Crystal record: Pt3Se4 (R-3m)

The starting structure is a calculated one from the Alexandria database (agm002185519).

How was it computed?
We optimised the atoms and lattice with plane-wave rev-vdW-DF2 in VASP, keeping the symmetry. For comparison we relaxed it with r2SCAN+rVV10 (VASP).

Computing times, on virtual CPUs of a shared Intel Xeon server
Method | k-points | One run
rev-vdW-DF2 (VASP) | 10×10×10 | 88 s on 4 CPUs
TM (VASP) | 10×10×10 | 4 min on 4 CPUs
r2SCAN+rVV10 (VASP) | 10×10×10 | 2.6 min on 12 CPUs
One run is the wall time to compute the 7-atom cell from scratch, at fixed geometry with those k-points, plus any analysis of its bands, orbitals and charges, which differs between methods.

The density of states is a broadened average over interpolated bands, and can be 20% or more from the value at the Fermi level itself.

Where are the atoms?
{"space_group": "R-3m (No. 166, hexagonal axes)", "abc_angstrom": [3.772, 3.772, 34.247], "angles": [90, 90, 120], "sites": [["Se", "6c", 0, 0, 0.2954], ["Se", "6c", 0, 0, 0.4432], ["Pt", "3a", 0, 0, 0], ["Pt", "6c", 0, 0, 0.1435]]}

What does the calculation predict?
Property | Method and value
Formation energy (eV/atom) | rev-vdW-DF2 gives −0.328, r2SCAN+rVV10 gives −0.392
Volume per atom (Å³) | rev-vdW-DF2 gives 20.09, r2SCAN+rVV10 gives 20.09
Density of states at E_F (states/eV per atom) | rev-vdW-DF2 gives 0.34, r2SCAN+rVV10 gives 0.31

It has no band gap in rev-vdW-DF2, and the states at the Fermi level are mainly Se p and Pt d.